Relaxed structures: SnSe2

Biaxial strain was applied to SnSe2 in the (0001) plane. Positive strain is tensile. The atoms and the rest of the lattice relaxed, so that the only stress is the imposed one.

SnSe2 (P63mc), -1.5% biaxial strain in the (0001) plane, relaxed in PBE+D3(BJ) (VASP):
{"group": "P6_3mc", "cell": {"a": 3.781, "c": 12.185}, "sites": [["Se", "2a", 0, 0, 0.4923], ["Se", "2b", "1/3", "2/3", 0.2576], ["Sn", "2b", "1/3", "2/3", 0.6251]]}

SnSe2 (P63mc), -3% biaxial strain in the (0001) plane, relaxed in PBE+D3(BJ) (VASP):
{"group": "P6_3mc", "cell": {"a": 3.724, "c": 12.338}, "sites": [["Se", "2a", 0, 0, 0.4925], ["Se", "2b", "1/3", "2/3", 0.2574], ["Sn", "2b", "1/3", "2/3", 0.6251]]}

SnSe2 (P63mc), -4.5% biaxial strain in the (0001) plane, relaxed in PBE+D3(BJ) (VASP):
{"group": "P6_3mc", "cell": {"a": 3.666, "c": 12.477}, "sites": [["Se", "2a", 0, 0, 0.4925], ["Se", "2b", "1/3", "2/3", 0.2575], ["Sn", "2b", "1/3", "2/3", 0.6251]]}

SnSe2 (P63mc), -4.5% biaxial strain in the (0001) plane, other dimensions held, relaxed in PBE+D3(BJ) (VASP):
{"group": "P6_3mc", "cell": {"a": 3.666, "c": 12.018}, "sites": [["Se", "2a", 0, 0, 0.4879], ["Se", "2b", "1/3", "2/3", 0.2619], ["Sn", "2b", "1/3", "2/3", 0.6251]]}
